Relaxed structures: Nb2Pt3S8Se2

One point defect at a time was put into Nb2Pt3S8Se2: Se vacancy; S-on-Nb antisite; Pt vacancy (next to 6 Se). The perfect cell has 45 atoms. Its lattice was held, and the atoms relaxed.

Nb2Pt3S8Se2 (P-3m1), relaxed in rVV10:
{"group": "P-3m1", "cell": {"a": 3.573, "c": 27.704}, "sites": [["Nb", "2c", 0, 0, 0.2091], ["Pt", "1a", 0, 0, 0], ["Pt", "2c", 0, 0, 0.4071], ["S", "2d", "1/3", "2/3", 0.2625], ["S", "2d", "1/3", "2/3", 0.4528], ["S", "2d", "1/3", "2/3", 0.6388], ["S", "2d", "1/3", "2/3", 0.8444], ["Se", "2d", "1/3", "2/3", 0.0525]]}

A neutral Se vacancy in Nb2Pt3S8Se2 (P-3m1), 45-atom cell, relaxed in rVV10:
44
Lattice="0 6.1889 0 -5.3597 -3.0944 0 0 0 27.7037" pbc="T T T"
Se -1.764 -1.002 1.424
Se -3.552 2.092 1.423
S -5.353 1.036 4.201
S -1.78 1.034 4.206
S -3.566 4.129 4.204
Nb -5.351 -3.067 5.688
Nb -3.589 -0.007 5.688
Nb -1.759 3.088 5.688
S -5.355 -1.027 7.183
S -1.781 -1.027 7.158
S -3.568 2.067 7.159
S -1.79 1.018 9.958
S -3.576 4.112 9.958
S -0.003 4.113 9.958
Pt -3.577 -0.014 11.232
Pt -1.79 3.08 11.232
Pt -0.003 6.175 11.232
S -3.577 2.049 12.5
S -0.004 2.049 12.501
S -1.79 5.143 12.5
S -1.8 1.004 15.187
S -3.586 4.099 15.189
S -0.012 4.099 15.19
Pt -3.585 -0.028 16.458
Pt -1.8 3.066 16.456
Pt -0.013 6.163 16.457
S -3.588 2.035 17.731
S -0.013 2.037 17.733
S -1.798 5.127 17.731
S -1.852 0.984 20.422
S -3.567 4.09 20.495
S -0.008 4.155 20.632
Nb -3.552 -0.124 21.984
Nb -0.069 0.275 21.954
Nb -1.701 2.896 21.986
S -1.755 -0.996 23.418
S -3.579 2.101 23.377
S -5.311 -0.946 23.58
Se -3.543 -2.039 26.284
Se -5.337 1.07 26.282
Se -1.773 1.058 26.283
Pt -5.339 -2.976 27.699
Pt -3.626 -0.015 27.696
Pt -1.69 3.08 27.698

A neutral S-on-Nb antisite in Nb2Pt3S8Se2 (P-3m1), 45-atom cell, relaxed in rVV10:
45
Lattice="0 6.1889 0 -5.3597 -3.0944 0 0 0 27.7037" pbc="T T T"
Se -5.327 -0.897 1.438
Se -1.711 -0.886 1.442
Se -3.539 2.2 1.437
S -3.397 -1.794 3.937
S -1.88 1.195 4.261
S -0.108 4.018 4.48
Nb -3.521 0.06 5.46
Nb -2.244 3.213 5.695
S -4.833 3.166 6.343
S -2.045 -1.181 7.174
S -5.3 -1.129 7.177
S -3.514 1.849 7.424
S -1.825 0.915 10.028
S -3.616 4.013 10.03
S -0.052 4.014 10.023
Pt -3.617 -0.112 11.297
Pt -1.832 2.981 11.303
Pt -0.043 6.075 11.303
S -3.616 1.95 12.568
S -0.041 1.951 12.568
S -1.833 5.046 12.567
S -1.818 0.965 15.186
S -3.606 4.058 15.184
S -0.033 4.06 15.185
Pt -3.605 -0.066 16.45
Pt -1.819 3.031 16.451
Pt -0.031 6.124 16.451
S -3.604 1.996 17.724
S -0.033 1.998 17.723
S -1.819 5.095 17.724
S -3.631 -2.071 20.377
S -0.008 4.125 20.435
S -1.791 1.086 20.562
Nb -3.499 -0.134 21.926
Nb -5.307 2.989 21.94
Nb -1.864 3.374 21.907
S -0.005 2.126 23.318
S -3.536 2.128 23.388
S -1.739 -0.918 23.484
Se -3.515 -1.914 26.214
Se -5.306 1.157 26.234
Se -1.746 1.173 26.23
Pt -5.307 -2.952 27.669
Pt -3.519 0.132 27.693
Pt -1.746 3.238 27.688

A neutral S-on-Nb antisite in Nb2Pt3S8Se2 (P-3m1), 45-atom cell, relaxed in r2SCAN+D3(BJ):
45
Lattice="0 6.0816 0 -5.2668 -3.0408 0 0 0 27.8104" pbc="T T T"
Se -5.198 -0.863 1.402
Se -1.652 -0.852 1.404
Se -3.441 2.18 1.4
S -3.323 -1.764 3.942
S -1.828 1.174 4.277
S -0.104 3.966 4.47
Nb -3.465 0.044 5.435
Nb -2.177 3.148 5.701
S -4.718 3.114 6.312
S -5.202 -1.108 7.143
S -1.988 -1.138 7.141
S -3.473 1.831 7.402
S -1.814 0.888 10.09
S -3.574 3.93 10.09
S -0.072 3.932 10.086
Pt -3.576 -0.123 11.333
Pt -1.821 2.917 11.34
Pt -0.064 5.957 11.34
S -3.575 1.903 12.581
S -0.061 1.905 12.58
S -1.823 4.946 12.579
S -1.812 0.938 15.299
S -3.569 3.978 15.297
S -0.058 3.979 15.299
Pt -3.568 -0.075 16.54
Pt -1.813 2.967 16.541
Pt -0.056 6.007 16.542
S -3.567 1.951 17.789
S -0.058 1.955 17.788
S -1.812 4.995 17.789
S -3.586 -2.035 20.475
S -0.01 4.062 20.587
S -1.763 1.066 20.651
Nb -3.396 -0.162 22.026
Nb -5.224 3.004 22.027
Nb -1.871 3.305 22.025
S -5.262 -0.951 23.408
S -3.47 2.075 23.461
S -1.674 -0.915 23.578
Se -3.422 -1.865 26.362
Se -5.18 1.158 26.378
Se -1.682 1.171 26.375
Pt -5.183 -2.883 27.78
Pt -3.426 0.15 27.799
Pt -1.68 3.2 27.796

A neutral Pt vacancy (next to 6 Se) in Nb2Pt3S8Se2 (P-3m1), 45-atom cell, relaxed in rVV10:
44
Lattice="0 6.1889 0 -5.3597 -3.0944 0 0 0 27.7037" pbc="T T T"
Pt -3.467 -0.121 0.01
Pt -1.85 3.246 0.003
Se -0.115 1.707 1.046
Se -3.944 2.146 1.046
Se -1.974 5.044 1.736
S -3.937 -2.236 4.168
S -2.141 0.903 4.252
S -0.302 3.982 4.35
Nb -0.366 0.028 5.713
Nb -3.775 -0.363 5.759
Nb -2.207 3.156 5.753
S -3.871 1.928 7.099
S -0.286 1.981 7.211
S -2.001 -1.1 7.288
S -3.639 -2.079 9.982
S -1.852 1.018 9.983
S -0.064 4.112 9.981
Pt -3.635 -0.015 11.255
Pt -0.063 -0.014 11.256
Pt -1.848 3.082 11.256
S -1.846 -1.044 12.523
S -3.632 2.05 12.521
S -0.059 2.05 12.522
S -5.304 1.051 15.18
S -1.732 1.052 15.181
S -3.517 4.147 15.182
Pt -3.515 0.023 16.448
Pt -5.301 3.115 16.447
Pt -1.727 3.116 16.448
S -5.297 -1.012 17.72
S -3.511 2.087 17.72
S -1.727 5.18 17.722
S -5.159 1.107 20.382
S -1.522 1.113 20.505
S -3.309 4.257 20.587
Nb -3.415 0.355 21.945
Nb -1.449 3.121 21.94
Nb -4.953 2.996 21.97
S -1.505 5.295 23.324
S -5.042 -0.901 23.42
S -3.203 2.226 23.543
Se -3.314 -1.905 25.967
Se -1.383 0.981 26.656
Se -5.205 1.407 26.656

A neutral Pt vacancy (next to 6 Se) in Nb2Pt3S8Se2 (P-3m1), 45-atom cell, relaxed in r2SCAN+D3(BJ):
44
Lattice="0 6.0816 0 -5.2668 -3.0408 0 0 0 27.8104" pbc="T T T"
Pt -1.883 3.373 0.001
Se -0.181 1.859 1
Se -3.948 2.289 0.996
Se -2.05 -0.957 1.705
S -3.887 -2.22 4.182
S -0.32 3.869 4.279
S -2.074 0.881 4.359
Nb -0.24 5.85 5.729
Nb -3.702 -0.361 5.751
Nb -2.193 3.117 5.75
S -0.307 1.895 7.107
S -3.772 1.875 7.175
S -1.963 -1.104 7.29
S -1.811 0.952 10.019
S -3.569 3.991 10.02
S -0.055 3.99 10.02
Pt -3.565 -0.062 11.269
Pt -1.811 2.98 11.269
Pt -0.055 6.019 11.268
S -3.563 1.967 12.513
S -0.052 1.966 12.512
S -1.807 5.007 12.514
S -5.195 0.994 15.291
S -1.685 0.994 15.294
S -3.44 4.035 15.294
Pt -3.438 -0.018 16.538
Pt -5.192 3.021 16.537
Pt -1.681 3.023 16.538
S -5.191 -1.034 17.786
S -3.433 2.011 17.786
S -1.681 5.052 17.787
S -5.04 1.036 20.495
S -1.439 1.066 20.693
S -3.237 4.136 20.661
Nb -3.319 0.312 22.06
Nb -4.816 2.873 22.08
Nb -1.461 3.173 22.055
S -4.939 -0.945 23.451
S -1.433 5.172 23.476
S -3.102 2.147 23.656
Se -3.296 -1.68 26.095
Se -1.427 1.149 26.798
Se -5.183 1.573 26.802
Pt -3.481 0.066 27.808
